Relaxed structures: Sr2Pt3LiSb4

In Sr2Pt3LiSb4, every Sb atom was replaced by As or Bi. Each began in the structure of Sr2Pt3LiSb4, and the atoms and the lattice relaxed within its symmetry.

Sr2Pt3LiSb4 (P-4m2), relaxed in HSEsol:
{"group": "P-4m2", "cell": {"a": 4.579, "c": 10.856}, "sites": [["Li", "1b", 0.5, 0.5, 0], ["Pt", "1a", 0, 0, 0], ["Pt", "2g", 0, 0.5, 0.6247], ["Sb", "1c", 0.5, 0.5, 0.5], ["Sb", "1d", 0, 0, 0.5], ["Sb", "2g", 0, 0.5, 0.867], ["Sr", "2g", 0, 0.5, 0.2421]]}

Sr2Pt3LiSb4 (P-4m2), relaxed in HSE06:
{"group": "P-4m2", "cell": {"a": 4.621, "c": 10.956}, "sites": [["Li", "1b", 0.5, 0.5, 0], ["Pt", "1a", 0, 0, 0], ["Pt", "2g", 0, 0.5, 0.6244], ["Sb", "1c", 0.5, 0.5, 0.5], ["Sb", "1d", 0, 0, 0.5], ["Sb", "2g", 0, 0.5, 0.8668], ["Sr", "2g", 0, 0.5, 0.2414]]}

Sr2Pt3LiAs4 (P-4m2), relaxed in PBEsol:
{"group": "P-4m2", "cell": {"a": 4.389, "c": 10.179}, "sites": [["As", "1c", 0.5, 0.5, 0.5], ["As", "1d", 0, 0, 0.5], ["As", "2g", 0, 0.5, 0.865], ["Li", "1b", 0.5, 0.5, 0], ["Pt", "1a", 0, 0, 0], ["Pt", "2g", 0, 0.5, 0.62], ["Sr", "2g", 0, 0.5, 0.2479]]}

Sr2Pt3LiAs4 (P-4m2), relaxed in r2SCAN+SOC:
{"group": "P-4m2", "cell": {"a": 4.452, "c": 10.085}, "sites": [["As", "1c", 0.5, 0.5, 0.5], ["As", "1d", 0, 0, 0.5], ["As", "2g", 0, 0.5, 0.8661], ["Li", "1b", 0.5, 0.5, 0], ["Pt", "1a", 0, 0, 0], ["Pt", "2g", 0, 0.5, 0.6163], ["Sr", "2g", 0, 0.5, 0.2483]]}

Sr2Pt3LiAs4 (P-4m2), relaxed in HSEsol:
{"group": "P-4m2", "cell": {"a": 4.373, "c": 10.11}, "sites": [["As", "1c", 0.5, 0.5, 0.5], ["As", "1d", 0, 0, 0.5], ["As", "2g", 0, 0.5, 0.8645], ["Li", "1b", 0.5, 0.5, 0], ["Pt", "1a", 0, 0, 0], ["Pt", "2g", 0, 0.5, 0.6184], ["Sr", "2g", 0, 0.5, 0.2475]]}

Sr2Pt3LiAs4 (P-4m2), relaxed in HSE06:
{"group": "P-4m2", "cell": {"a": 4.41, "c": 10.212}, "sites": [["As", "1c", 0.5, 0.5, 0.5], ["As", "1d", 0, 0, 0.5], ["As", "2g", 0, 0.5, 0.8642], ["Li", "1b", 0.5, 0.5, 0], ["Pt", "1a", 0, 0, 0], ["Pt", "2g", 0, 0.5, 0.618], ["Sr", "2g", 0, 0.5, 0.247]]}

Sr2Pt3LiBi4 (P-4m2), relaxed in PBEsol:
{"group": "P-4m2", "cell": {"a": 4.736, "c": 11.248}, "sites": [["Bi", "1c", 0.5, 0.5, 0.5], ["Bi", "1d", 0, 0, 0.5], ["Bi", "2g", 0, 0.5, 0.8698], ["Li", "1b", 0.5, 0.5, 0], ["Pt", "1a", 0, 0, 0], ["Pt", "2g", 0, 0.5, 0.6302], ["Sr", "2g", 0, 0.5, 0.2394]]}

Sr2Pt3LiBi4 (P-4m2), relaxed in r2SCAN+SOC:
{"group": "P-4m2", "cell": {"a": 4.786, "c": 11.232}, "sites": [["Bi", "1c", 0.5, 0.5, 0.5], ["Bi", "1d", 0, 0, 0.5], ["Bi", "2g", 0, 0.5, 0.8693], ["Li", "1b", 0.5, 0.5, 0], ["Pt", "1a", 0, 0, 0], ["Pt", "2g", 0, 0.5, 0.6277], ["Sr", "2g", 0, 0.5, 0.2396]]}

Sr2Pt3LiBi4 (P-4m2), relaxed in HSEsol:
{"group": "P-4m2", "cell": {"a": 4.713, "c": 11.191}, "sites": [["Bi", "1c", 0.5, 0.5, 0.5], ["Bi", "1d", 0, 0, 0.5], ["Bi", "2g", 0, 0.5, 0.869], ["Li", "1b", 0.5, 0.5, 0], ["Pt", "1a", 0, 0, 0], ["Pt", "2g", 0, 0.5, 0.6287], ["Sr", "2g", 0, 0.5, 0.2385]]}

Sr2Pt3LiBi4 (P-4m2), relaxed in HSE06:
{"group": "P-4m2", "cell": {"a": 4.761, "c": 11.292}, "sites": [["Bi", "1c", 0.5, 0.5, 0.5], ["Bi", "1d", 0, 0, 0.5], ["Bi", "2g", 0, 0.5, 0.869], ["Li", "1b", 0.5, 0.5, 0], ["Pt", "1a", 0, 0, 0], ["Pt", "2g", 0, 0.5, 0.6287], ["Sr", "2g", 0, 0.5, 0.2376]]}

Sr2Pt3LiAs4 (P-4m2), held on the lattice of Sr2Pt3LiSb4, relaxed in r2SCAN:
{"group": "P-4m2", "cell": {"a": 4.649, "c": 10.921}, "sites": [["As", "1c", 0.5, 0.5, 0.5], ["As", "1d", 0, 0, 0.5], ["As", "2g", 0, 0.5, 0.8589], ["Li", "1b", 0.5, 0.5, 0], ["Pt", "1a", 0, 0, 0], ["Pt", "2g", 0, 0.5, 0.6073], ["Sr", "2g", 0, 0.5, 0.2503]]}

Sr2Pt3LiAs4 (P-4m2), held on the lattice of Sr2Pt3LiSb4, relaxed in PBEsol:
{"group": "P-4m2", "cell": {"a": 4.602, "c": 10.894}, "sites": [["As", "1c", 0.5, 0.5, 0.5], ["As", "1d", 0, 0, 0.5], ["As", "2g", 0, 0.5, 0.8587], ["Li", "1b", 0.5, 0.5, 0], ["Pt", "1a", 0, 0, 0], ["Pt", "2g", 0, 0.5, 0.6114], ["Sr", "2g", 0, 0.5, 0.2502]]}

Sr2Pt3LiAs4 (P-4m2), held on the lattice of Sr2Pt3LiSb4, relaxed in r2SCAN+SOC:
{"group": "P-4m2", "cell": {"a": 4.651, "c": 10.879}, "sites": [["As", "1c", 0.5, 0.5, 0.5], ["As", "1d", 0, 0, 0.5], ["As", "2g", 0, 0.5, 0.8605], ["Li", "1b", 0.5, 0.5, 0], ["Pt", "1a", 0, 0, 0], ["Pt", "2g", 0, 0.5, 0.6064], ["Sr", "2g", 0, 0.5, 0.2511]]}

Sr2Pt3LiAs4 (P-4m2), held on the lattice of Sr2Pt3LiSb4, relaxed in HSEsol:
{"group": "P-4m2", "cell": {"a": 4.58, "c": 10.854}, "sites": [["As", "1c", 0.5, 0.5, 0.5], ["As", "1d", 0, 0, 0.5], ["As", "2g", 0, 0.5, 0.858], ["Li", "1b", 0.5, 0.5, 0], ["Pt", "1a", 0, 0, 0], ["Pt", "2g", 0, 0.5, 0.6092], ["Sr", "2g", 0, 0.5, 0.2487]]}

Sr2Pt3LiAs4 (P-4m2), held on the lattice of Sr2Pt3LiSb4, relaxed in HSE06:
{"group": "P-4m2", "cell": {"a": 4.621, "c": 10.956}, "sites": [["As", "1c", 0.5, 0.5, 0.5], ["As", "1d", 0, 0, 0.5], ["As", "2g", 0, 0.5, 0.8584], ["Li", "1b", 0.5, 0.5, 0], ["Pt", "1a", 0, 0, 0], ["Pt", "2g", 0, 0.5, 0.6082], ["Sr", "2g", 0, 0.5, 0.2479]]}
